Relaxed structures: Cd2ZnSSe2

In Cd2ZnSSe2, every Cd atom was replaced by Mg or Pb. Each began in the structure of Cd2ZnSSe2, and the atoms and the lattice relaxed within its symmetry.

Mg2ZnSSe2 (I-4m2), relaxed in PBE:
{"group": "I-4m2", "cell": {"a": 4.108, "c": 17.424}, "sites": [["Mg", "4e", 0, 0, 0.33], ["S", "2c", 0, 0.5, 0.25], ["Se", "4f", 0, 0.5, 0.581], ["Zn", "2a", 0, 0, 0]]}

Pb2ZnSSe2 (I-4m2), unstable to distortion according to a learned potential, relaxed in r2SCAN:
{"group": "I-4m2", "cell": {"a": 4.303, "c": 20.575}, "sites": [["Pb", "4e", 0, 0, 0.3397], ["S", "2c", 0, 0.5, 0.25], ["Se", "4f", 0, 0.5, 0.5624], ["Zn", "2a", 0, 0, 0]]}

Pb2ZnSSe2 (I-4m2), held on the lattice of Cd2ZnSSe2, relaxed in PBE:
{"group": "I-4m2", "cell": {"a": 4.195, "c": 17.966}, "sites": [["Pb", "4e", 0, 0, 0.3402], ["S", "2c", 0, 0.5, 0.25], ["Se", "4f", 0, 0.5, 0.5593], ["Zn", "2a", 0, 0, 0]]}

Pb2ZnSSe2 (I-4m2), held on the lattice of Cd2ZnSSe2, relaxed in r2SCAN:
{"group": "I-4m2", "cell": {"a": 4.149, "c": 17.82}, "sites": [["Pb", "4e", 0, 0, 0.3406], ["S", "2c", 0, 0.5, 0.25], ["Se", "4f", 0, 0.5, 0.5587], ["Zn", "2a", 0, 0, 0]]}
